Monoclinic Ge4Sn3Si3C6 from first principles

Ge4Sn3Si3C6 was derived from Ge2Si3C3 (Pm; itself made from C by substitution) by replacing 50% of the Si by Sn in an ordered pattern.

Method
Structure relaxed by r2SCAN in the program VASP. Relaxed separately: PBEsol (VASP) and the machine-learned potential PET-MAD-S 1.6.

Computing times, on virtual CPUs of a shared Intel Xeon server
Method | k-points | One run
r2SCAN (VASP) | 6×6×6 | not given
r2SCAN (GPAW) | 6×6×6 | 12 min on 8 CPUs
PBEsol (VASP) | 6×6×6 | not given
HSE06 (VASP) | 6×6×6 | not given
PET-MAD-S 1.6 | n/a | under 1 s on 1 CPU
One run is the wall time to compute the 16-atom cell from scratch, at fixed geometry with those k-points, plus any analysis of its bands, orbitals and charges, which differs between methods. HSE06 (VASP) takes its exact exchange from every second k-point along each axis.

The formation energy's elemental references include diamond-cubic C. The density of states is a broadened average over interpolated bands, and can be 20% or more from the value at the Fermi level itself.

Structure
The crystal is monoclinic (Cm). Its primitive cell in fractional coordinates:
a, b, c = 6.061, 6.061, 7.91 Å; α, β, γ = 105.27°, 103.63°, 110.41°
C 0.8675 0.6142 0.9753
C 0.3611 0.1077 0.9753
C 0.5108 0.6953 0.2061
C 0.0255 0.2049 0.2304
C 0.8887 0.4471 0.796
C 0.3489 0.9073 0.796
Si 0.033 0.984 0.017
Si 0.5132 0.4782 0.9913
Si 0.218 0.5543 0.7723
Sn 0.6333 0.0883 0.2213
Sn 0.133 0.588 0.2213
Sn 0.7275 0.0352 0.7627
Ge 0.7141 0.7444 0.4585
Ge 0.2208 0.2769 0.4977
Ge 0.6517 0.3864 0.5393
Ge 0.1529 0.8876 0.5393

Stability
At 0 K, PET-MAD-S 1.6 finds no imaginary vibration in a supercell of 64 atoms. In r2SCAN it is unstable against its elements.

Properties
Method | Formation energy (eV/atom) | Volume per atom (Å³) | Bulk modulus (GPa) | Density of states within 0.4 eV of E_F (states/eV per atom)
r2SCAN | 0.486 | 15.30 | n/a | 0.08
PBEsol | 0.481 | 15.15 | n/a | 0.16
PET-MAD-S 1.6 | 0.501 | 15.14 | 129 | n/a

It has no band gap in r2SCAN. It has none in HSE06 either.